Cubic MoTl6 from first principles

This crystal was modelled from CrHg6 (Fm-3m; itself made from MoZn6 by substitution) by replacing Cr by Mo, then replacing Hg by Tl.

Structure relaxed by PBEsol in the program VASP. Relaxed separately: the machine-learned potential MACE-MPA-0 and RPBE (GPAW).

Computing times, on virtual CPUs of a shared server
Method | k-points | One run
PBEsol (VASP) | 8×8×8 | not given
RPBE (GPAW) | 8×8×8 | 2.2 min on 8 CPUs
MACE-MPA-0 | n/a | under 1 s on 1 CPU
One run is the wall time to compute the 7-atom cell from scratch, at fixed geometry with those k-points, plus any analysis of its bands, orbitals and charges, which differs between methods.

A machine-learned potential finds that this structure, once disturbed, distorts and gains at least 204 meV per atom. The density of states is a broadened average over interpolated bands, and can be 20% or more from the value at the Fermi level itself.

The crystal is cubic (Fm-3m). Its primitive cell in POSCAR format:
MoTl6
1.0
0 4.4943 4.4943
4.4943 0 4.4943
4.4943 4.4943 0
Mo Tl
1 6
Direct
0 0 0
0.5 0.5 0
0.5 0 0.5
0 0 0.5
0 0.5 0
0 0.5 0.5
0.5 0 0

At 0 K, MACE-MPA-0 finds a vibration that is very soft or unstable. In PBEsol it is unstable against its elements.

Property | PBEsol | MACE-MPA-0 | RPBE
Formation energy (eV/atom) | 0.539 | 0.485 | 0.577
Volume per atom (Å³) | 25.94 | 28.18 | 29.17
Bulk modulus (GPa) | n/a | 33 | n/a
Density of states at E_F (states/eV per atom) | 0.98 | n/a | 1.12

It has no band gap in PBEsol, and the states at the Fermi level are mainly Mo d and Tl p.